Relaxed structures: CdZn3S3Se

One point defect at a time was put into CdZn3S3Se: S vacancy (next to 3 Cd and 1 Zn); Zn vacancy (next to 4 S); Cd vacancy. The perfect cell has 32 atoms. Its lattice was held, and the atoms relaxed.

A neutral S vacancy (next to 3 Cd and 1 Zn) in CdZn3S3Se (P3m1), 32-atom cell, relaxed in r2SCAN (VASP):
{"group": "P3m1", "cell": {"a": 7.868, "c": 12.981}, "sites": [["Cd", "1b", "1/3", "2/3", 0.7453], ["Cd", "3d", 0.2624, 0.1312, 0.744], ["S", "1b", "1/3", "2/3", 0.9443], ["S", "1c", "2/3", "1/3", 0.4392], ["S", "3d", 0.1688, 0.3377, 0.4422], ["S", "3d", 0.329, 0.1645, 0.9451], ["S", "3d", 0.5072, 0.0145, 0.6811], ["Se", "1a", 0, 0, 0.1978], ["Se", "3d", 0.5005, 0.001, 0.1894], ["Zn", "1a", 0, 0, 0.0061], ["Zn", "1a", 0, 0, 0.4554], ["Zn", "1c", "2/3", "1/3", 0.2586], ["Zn", "3d", 0.17, 0.34, 0.2584], ["Zn", "3d", 0.5005, 0.001, 0.9964], ["Zn", "3d", 0.5034, 0.0068, 0.5038]]}

A neutral S vacancy (next to 3 Cd and 1 Zn) in CdZn3S3Se (P3m1), 32-atom cell, relaxed in PBEsol (VASP):
{"group": "P3m1", "cell": {"a": 7.822, "c": 12.894}, "sites": [["Cd", "1b", "1/3", "2/3", 0.7442], ["Cd", "3d", 0.2622, 0.1311, 0.7443], ["S", "1b", "1/3", "2/3", 0.9432], ["S", "1c", "2/3", "1/3", 0.4394], ["S", "3d", 0.1693, 0.3385, 0.4427], ["S", "3d", 0.3288, 0.1644, 0.9445], ["S", "3d", 0.5077, 0.0154, 0.682], ["Se", "1a", 0, 0, 0.1975], ["Se", "3d", 0.5005, 0.001, 0.1888], ["Zn", "1a", 0, 0, 0.0057], ["Zn", "1a", 0, 0, 0.4569], ["Zn", "1c", "2/3", "1/3", 0.2587], ["Zn", "3d", 0.1698, 0.3397, 0.2589], ["Zn", "3d", 0.5003, 0.0005, 0.9956], ["Zn", "3d", 0.5036, 0.0072, 0.5041]]}

A neutral Zn vacancy (next to 4 S) in CdZn3S3Se (P3m1), 32-atom cell, relaxed in r2SCAN (VASP):
{"group": "P3m1", "cell": {"a": 7.868, "c": 12.981}, "sites": [["Cd", "1b", "1/3", "2/3", 0.7482], ["Cd", "3d", 0.3159, 0.158, 0.7485], ["S", "1a", 0, 0, 0.6549], ["S", "1b", "1/3", "2/3", 0.9456], ["S", "1c", "2/3", "1/3", 0.44], ["S", "3d", 0.1706, 0.3412, 0.4388], ["S", "3d", 0.332, 0.166, 0.9459], ["S", "3d", 0.502, 0.004, 0.6732], ["Se", "1a", 0, 0, 0.1932], ["Se", "3d", 0.5003, 0.0006, 0.1899], ["Zn", "1a", 0, 0, 0.0034], ["Zn", "1c", "2/3", "1/3", 0.262], ["Zn", "3d", 0.0063, 0.5032, 0.4928], ["Zn", "3d", 0.1682, 0.3364, 0.2644], ["Zn", "3d", 0.5003, 0.0006, 0.9999]]}

A neutral Zn vacancy (next to 4 S) in CdZn3S3Se (P3m1), 32-atom cell, relaxed in PBEsol (VASP):
{"group": "P3m1", "cell": {"a": 7.822, "c": 12.894}, "sites": [["Cd", "1b", "1/3", "2/3", 0.7476], ["Cd", "3d", 0.3137, 0.1568, 0.748], ["S", "1a", 0, 0, 0.6515], ["S", "1b", "1/3", "2/3", 0.945], ["S", "1c", "2/3", "1/3", 0.4407], ["S", "3d", 0.1689, 0.3377, 0.4404], ["S", "3d", 0.3317, 0.1658, 0.9452], ["S", "3d", 0.5023, 0.0046, 0.6737], ["Se", "1a", 0, 0, 0.1933], ["Se", "3d", 0.5002, 0.0003, 0.1898], ["Zn", "1a", 0, 0, 0.0032], ["Zn", "1c", "2/3", "1/3", 0.2622], ["Zn", "3d", 0.007, 0.5035, 0.4928], ["Zn", "3d", 0.1683, 0.3366, 0.2654], ["Zn", "3d", 0.5003, 0.0005, 0.9992]]}

A neutral Cd vacancy in CdZn3S3Se (P3m1), 32-atom cell, spin-polarized, relaxed in r2SCAN (VASP):
{"group": "P3m1", "cell": {"a": 7.868, "c": 12.981}, "sites": [["Cd", "3d", 0.3432, 0.1716, 0.7449], ["S", "1a", 0, 0, 0.672], ["S", "1b", "1/3", "2/3", 0.9446], ["S", "1c", "2/3", "1/3", 0.4429], ["S", "3d", 0.029, 0.5145, 0.6774], ["S", "3d", 0.167, 0.3339, 0.4379], ["S", "3d", 0.3348, 0.1674, 0.9441], ["Se", "1a", 0, 0, 0.188], ["Se", "3d", 0.5008, 0.0017, 0.1898], ["Zn", "1a", 0, 0, 0.4934], ["Zn", "1a", 0, 0, 0.9949], ["Zn", "1c", "2/3", "1/3", 0.2631], ["Zn", "3d", 0.0022, 0.5011, 0.5011], ["Zn", "3d", 0.0074, 0.5037, 0.9959], ["Zn", "3d", 0.1669, 0.3339, 0.2588]]}

A neutral Cd vacancy in CdZn3S3Se (P3m1), 32-atom cell, spin-polarized, relaxed in PBEsol (VASP):
{"group": "P3m1", "cell": {"a": 7.822, "c": 12.894}, "sites": [["Cd", "3d", 0.0117, 0.5059, 0.7448], ["S", "1a", 0, 0, 0.9391], ["S", "1b", "1/3", "2/3", 0.4438], ["S", "1c", "2/3", "1/3", 0.6733], ["S", "3d", 0.0019, 0.5009, 0.9434], ["S", "3d", 0.1502, 0.3005, 0.6786], ["S", "3d", 0.3327, 0.1664, 0.4388], ["Se", "1c", "2/3", "1/3", 0.1874], ["Se", "3d", 0.1675, 0.3351, 0.1891], ["Zn", "1b", "1/3", "2/3", 0.2636], ["Zn", "1c", "2/3", "1/3", 0.4941], ["Zn", "1c", "2/3", "1/3", 0.9935], ["Zn", "3d", 0.1616, 0.3231, 0.995], ["Zn", "3d", 0.1658, 0.3315, 0.5021], ["Zn", "3d", 0.3328, 0.1664, 0.2594]]}
